Relaxed structures: Na2YBiTe3Se

Biaxial strain was applied to Na2YBiTe3Se in the (010) plane. Positive strain is tensile. Indices refer to the conventional cell of the ordered crystal (Pm). The atoms and the rest of the lattice relaxed, so that the only stress is the imposed one.

Na2YBiTe3Se (Pm), relaxed in r2SCAN:
{"group": "Pm", "cell": {"a": 7.648, "b": 4.366, "c": 7.837, "beta": 108.84}, "sites": [["Bi", "1b", 0.0046, 0.5, 0.4988], ["Na", "1a", 0.9799, 0, 0.9843], ["Na", "1b", 0.5171, 0.5, 0.9891], ["Se", "1b", 0.7299, 0.5, 0.722], ["Te", "1a", 0.2499, 0, 0.7503], ["Te", "1a", 0.7472, 0, 0.2628], ["Te", "1b", 0.2585, 0.5, 0.2716], ["Y", "1a", 0.5128, 0, 0.5211]]}

Na2YBiTe3Se (Pm), -2% biaxial strain in the (010) plane, relaxed in r2SCAN:
{"group": "Pm", "cell": {"a": 7.496, "b": 4.415, "c": 7.68, "beta": 108.85}, "sites": [["Bi", "1b", 0.0035, 0.5, 0.5004], ["Na", "1a", 0.9803, 0, 0.9857], ["Na", "1b", 0.5154, 0.5, 0.9909], ["Se", "1b", 0.7303, 0.5, 0.7244], ["Te", "1a", 0.2495, 0, 0.7533], ["Te", "1a", 0.7486, 0, 0.2593], ["Te", "1b", 0.2599, 0.5, 0.2665], ["Y", "1a", 0.5124, 0, 0.5195]]}

Na2YBiTe3Se (Pm), -2% biaxial strain in the (010) plane, relaxed in PBEsol:
{"group": "Pm", "cell": {"a": 7.407, "b": 4.369, "c": 7.611, "beta": 108.71}, "sites": [["Bi", "1b", 0.0033, 0.5, 0.5009], ["Na", "1a", 0.9794, 0, 0.9863], ["Na", "1b", 0.5167, 0.5, 0.9907], ["Se", "1b", 0.7304, 0.5, 0.7227], ["Te", "1a", 0.2496, 0, 0.7548], ["Te", "1a", 0.7477, 0, 0.2598], ["Te", "1b", 0.2617, 0.5, 0.2654], ["Y", "1a", 0.5111, 0, 0.5196]]}

Na2YBiTe3Se (Pm), -1% biaxial strain in the (010) plane, relaxed in r2SCAN:
{"group": "Pm", "cell": {"a": 7.572, "b": 4.389, "c": 7.758, "beta": 108.85}, "sites": [["Bi", "1b", 0.004, 0.5, 0.4996], ["Na", "1a", 0.9802, 0, 0.9851], ["Na", "1b", 0.516, 0.5, 0.9901], ["Se", "1b", 0.7303, 0.5, 0.7232], ["Te", "1a", 0.2497, 0, 0.7517], ["Te", "1a", 0.7479, 0, 0.261], ["Te", "1b", 0.2593, 0.5, 0.269], ["Y", "1a", 0.5127, 0, 0.5203]]}

Na2YBiTe3Se (Pm), -1% biaxial strain in the (010) plane, relaxed in PBEsol:
{"group": "Pm", "cell": {"a": 7.483, "b": 4.343, "c": 7.689, "beta": 108.71}, "sites": [["Bi", "1b", 0.0034, 0.5, 0.5001], ["Na", "1a", 0.9798, 0, 0.9861], ["Na", "1b", 0.5169, 0.5, 0.9898], ["Se", "1b", 0.7308, 0.5, 0.7215], ["Te", "1a", 0.2497, 0, 0.7529], ["Te", "1a", 0.7468, 0, 0.2613], ["Te", "1b", 0.2612, 0.5, 0.2681], ["Y", "1a", 0.5115, 0, 0.5202]]}

Na2YBiTe3Se (Pm), +1% biaxial strain in the (010) plane, relaxed in r2SCAN:
{"group": "Pm", "cell": {"a": 7.725, "b": 4.343, "c": 7.915, "beta": 108.85}, "sites": [["Bi", "1b", 0.0053, 0.5, 0.498], ["Na", "1a", 0.9797, 0, 0.9833], ["Na", "1b", 0.5184, 0.5, 0.9878], ["Se", "1b", 0.7293, 0.5, 0.7211], ["Te", "1a", 0.2501, 0, 0.7488], ["Te", "1a", 0.7464, 0, 0.2648], ["Te", "1b", 0.2578, 0.5, 0.2742], ["Y", "1a", 0.513, 0, 0.522]]}

Na2YBiTe3Se (Pm), +1% biaxial strain in the (010) plane, relaxed in PBEsol:
{"group": "Pm", "cell": {"a": 7.634, "b": 4.293, "c": 7.844, "beta": 108.71}, "sites": [["Bi", "1b", 0.0037, 0.5, 0.4987], ["Na", "1a", 0.9804, 0, 0.9852], ["Na", "1b", 0.5181, 0.5, 0.988], ["Se", "1b", 0.7311, 0.5, 0.719], ["Te", "1a", 0.25, 0, 0.7493], ["Te", "1a", 0.7451, 0, 0.2647], ["Te", "1b", 0.2597, 0.5, 0.2735], ["Y", "1a", 0.5119, 0, 0.5216]]}

Na2YBiTe3Se (Pm), +2% biaxial strain in the (010) plane, relaxed in r2SCAN:
{"group": "Pm", "cell": {"a": 7.801, "b": 4.323, "c": 7.993, "beta": 108.85}, "sites": [["Bi", "1b", 0.0062, 0.5, 0.4971], ["Na", "1a", 0.9794, 0, 0.982], ["Na", "1b", 0.5203, 0.5, 0.9863], ["Se", "1b", 0.7283, 0.5, 0.7204], ["Te", "1a", 0.2502, 0, 0.7473], ["Te", "1a", 0.7456, 0, 0.267], ["Te", "1b", 0.2569, 0.5, 0.2768], ["Y", "1a", 0.5131, 0, 0.5231]]}

Na2YBiTe3Se (Pm), +2% biaxial strain in the (010) plane, relaxed in PBEsol:
{"group": "Pm", "cell": {"a": 7.71, "b": 4.271, "c": 7.922, "beta": 108.71}, "sites": [["Bi", "1b", 0.004, 0.5, 0.4982], ["Na", "1a", 0.9807, 0, 0.9844], ["Na", "1b", 0.5194, 0.5, 0.9868], ["Se", "1b", 0.7308, 0.5, 0.7178], ["Te", "1a", 0.2502, 0, 0.7476], ["Te", "1a", 0.7442, 0, 0.2668], ["Te", "1b", 0.2588, 0.5, 0.2762], ["Y", "1a", 0.5118, 0, 0.5223]]}

Na2YBiTe3Se (Pm), +2% biaxial strain in the (010) plane, other dimensions held, relaxed in r2SCAN:
{"group": "Pm", "cell": {"a": 7.801, "b": 4.366, "c": 7.993, "beta": 108.85}, "sites": [["Bi", "1b", 0.006, 0.5, 0.4972], ["Na", "1a", 0.9801, 0, 0.9826], ["Na", "1b", 0.5196, 0.5, 0.9865], ["Se", "1b", 0.727, 0.5, 0.7193], ["Te", "1a", 0.2494, 0, 0.7462], ["Te", "1a", 0.7468, 0, 0.2676], ["Te", "1b", 0.2578, 0.5, 0.2776], ["Y", "1a", 0.5133, 0, 0.523]]}

Na2YBiTe3Se (Pm), +2% biaxial strain in the (010) plane, other dimensions held, relaxed in PBEsol:
{"group": "Pm", "cell": {"a": 7.71, "b": 4.317, "c": 7.922, "beta": 108.71}, "sites": [["Bi", "1b", 0.0037, 0.5, 0.4984], ["Na", "1a", 0.9817, 0, 0.985], ["Na", "1b", 0.5184, 0.5, 0.9871], ["Se", "1b", 0.7292, 0.5, 0.7166], ["Te", "1a", 0.2493, 0, 0.7462], ["Te", "1a", 0.7457, 0, 0.2674], ["Te", "1b", 0.2598, 0.5, 0.2772], ["Y", "1a", 0.5122, 0, 0.5221]]}
